Relaxed structures: Sr2InAl7

One point defect at a time was put into Sr2InAl7: Sr vacancy; H interstitial. The perfect cell has 30 atoms. Its lattice was held, and the atoms relaxed.

Sr2InAl7 (C2), relaxed in r2SCAN (VASP):
{"group": "C2", "cell": {"a": 6.357, "b": 11.241, "c": 6.441, "beta": 90.0}, "sites": [["Al", "2a", 0, 0, 0], ["Al", "2b", 0, 0.5001, 0.5], ["Al", "2b", 0, 0.9999, 0.5], ["Al", "4c", 0.2435, 0.1343, 0.2574], ["Al", "4c", 0.2437, 0.8657, 0.7427], ["In", "2a", 0, 0.5, 0], ["Sr", "4c", 0.2499, 0.75, 0.2491]]}

Sr2InAl7 (C2), relaxed in PBEsol (VASP):
{"group": "C2", "cell": {"a": 6.303, "b": 11.227, "c": 6.378, "beta": 90.0}, "sites": [["Al", "2a", 0, 0, 0], ["Al", "2b", 0, 0.5001, 0.5], ["Al", "2b", 0, 0.9999, 0.5], ["Al", "4c", 0.2434, 0.1349, 0.257], ["Al", "4c", 0.2437, 0.8651, 0.743], ["In", "2a", 0, 0.5, 0], ["Sr", "4c", 0.2498, 0.75, 0.2492]]}

A neutral Sr vacancy in Sr2InAl7 (C2), 30-atom cell, relaxed in r2SCAN (VASP):
29
Lattice="-6.357 0 6.4414 3.1785 -5.6205 6.4414 3.1785 5.6205 6.4414" pbc="T T T"
Al 0.025 0.026 0.062
Al -0.051 -0.03 3.166
Al -3.124 0.012 3.287
Al 1.511 -1.517 4.751
Al -1.421 1.538 4.825
In -3.217 -0.005 6.367
In 3.138 0.007 6.388
Al 0.036 0.013 6.48
Sr 1.595 -2.804 8.049
Sr -1.592 2.815 8.045
Al 1.581 4.083 8.041
Al -1.59 -1.523 8.057
Al 1.586 1.502 8.125
Al -4.756 1.521 8.185
Al -0.043 -0.017 9.644
Al -3.144 0.008 9.701
Al 3.226 0.011 9.705
Al 1.544 -1.514 11.19
Al -1.756 4.1 11.198
Sr -1.574 -2.811 11.282
Al -1.551 1.53 11.254
Al 4.852 1.532 11.264
Sr 1.577 2.803 11.272
In 3.178 -0.037 12.821
Al 0.013 0.016 12.898
Al -1.592 -1.518 14.535
Sr -1.596 2.806 14.482
Al 1.602 1.502 14.565
Al -0.049 0.002 16.06

A neutral Sr vacancy in Sr2InAl7 (C2), 30-atom cell, relaxed in PBEsol (VASP):
29
Lattice="-6.3028 0 6.3781 3.1514 -5.6136 6.3781 3.1514 5.6136 6.3781" pbc="T T T"
Al 0.024 0.034 0.059
Al -0.044 -0.036 3.139
Al -3.113 0.011 3.249
Al 1.497 -1.526 4.715
Al -1.408 1.541 4.773
In -3.182 -0.004 6.311
In 3.127 -0.004 6.336
Al 0.021 -0.001 6.415
Sr 1.581 -2.803 7.967
Al -1.579 -1.531 7.983
Al 1.567 1.512 8.026
Sr -1.578 2.808 7.967
Al 1.566 4.073 7.959
Al -4.714 1.526 8.105
Al -3.123 -0.002 9.602
Al -0.032 -0.018 9.551
Al 3.179 0.022 9.6
Al 1.532 -1.521 11.089
Al -1.536 1.533 11.14
Al 4.812 1.536 11.147
Al -1.747 4.086 11.096
Sr -1.561 -2.806 11.171
Sr 1.564 2.802 11.159
In 3.153 -0.024 12.702
Al 0.009 0.017 12.77
Sr -1.58 2.803 14.343
Al -1.575 -1.524 14.406
Al 1.591 1.515 14.41
Al -0.028 0.015 15.898

A neutral H interstitial in Sr2InAl7 (C2), 30-atom cell, relaxed in r2SCAN (VASP):
31
Lattice="-6.357 0 6.4414 3.1785 -5.6205 6.4414 3.1785 5.6205 6.4414" pbc="T T T"
Al -3.146 -0.02 3.317
Al 0.011 0.022 3.285
Al 1.53 -1.497 4.848
Al -1.553 1.52 4.844
Sr 1.57 2.822 4.884
Al 3.143 -5.602 6.472
In -3.162 0.002 6.517
Al -0.016 0.016 6.504
In 3.161 0.022 6.488
Sr 1.572 -2.79 8.091
Al -4.851 1.538 8.103
Al 1.523 1.531 8.143
Sr -1.606 2.877 8.076
Al -1.543 -1.502 8.183
Al 1.643 4.126 8.174
Al -3.265 -0.002 9.657
Al 0.003 0.017 9.722
Al 3.155 0.03 9.697
Al -1.658 1.512 11.163
Sr -1.623 -2.835 11.31
Al 1.578 -1.493 11.269
Al 4.762 1.525 11.264
Al -1.629 4.115 11.3
Sr 1.567 2.8 11.354
Al -0.126 -0.105 12.766
In 3.194 0.004 12.96
H 0.315 1.519 13.291
Sr -1.589 2.802 14.532
Al -1.549 -1.469 14.604
Al 1.573 1.49 14.647
Al -0.006 0.003 16.215

A neutral H interstitial in Sr2InAl7 (C2), 30-atom cell, relaxed in PBEsol (VASP):
31
Lattice="-6.3028 0 6.3781 3.1514 -5.6136 6.3781 3.1514 5.6136 6.3781" pbc="T T T"
Al -3.119 -0.023 3.278
Al 0.003 0.017 3.258
Al 1.525 -1.505 4.797
Al -1.544 1.523 4.802
Sr 1.559 2.816 4.838
Al 3.126 -5.598 6.404
Al -0.01 0.01 6.437
In 3.134 0.021 6.434
In -3.147 0.002 6.451
Sr 1.556 -2.792 8.011
Al -4.811 1.538 8.034
Sr -1.592 2.863 8
Al -1.529 -1.51 8.093
Al 1.505 1.537 8.068
Al 1.628 4.115 8.078
Al -3.223 -0.008 9.566
Al 0.002 0.015 9.634
Al 3.134 0.033 9.6
Al 1.572 -1.508 11.141
Al -1.632 1.512 11.075
Sr -1.605 -2.824 11.203
Al 4.723 1.529 11.163
Sr 1.555 2.801 11.238
Al -1.612 4.1 11.179
Al -0.086 -0.114 12.68
In 3.145 0.004 12.829
H 0.276 1.586 13.122
Sr -1.58 2.807 14.392
Al -1.54 -1.486 14.461
Al 1.55 1.498 14.503
Al -0.013 0.004 16.044
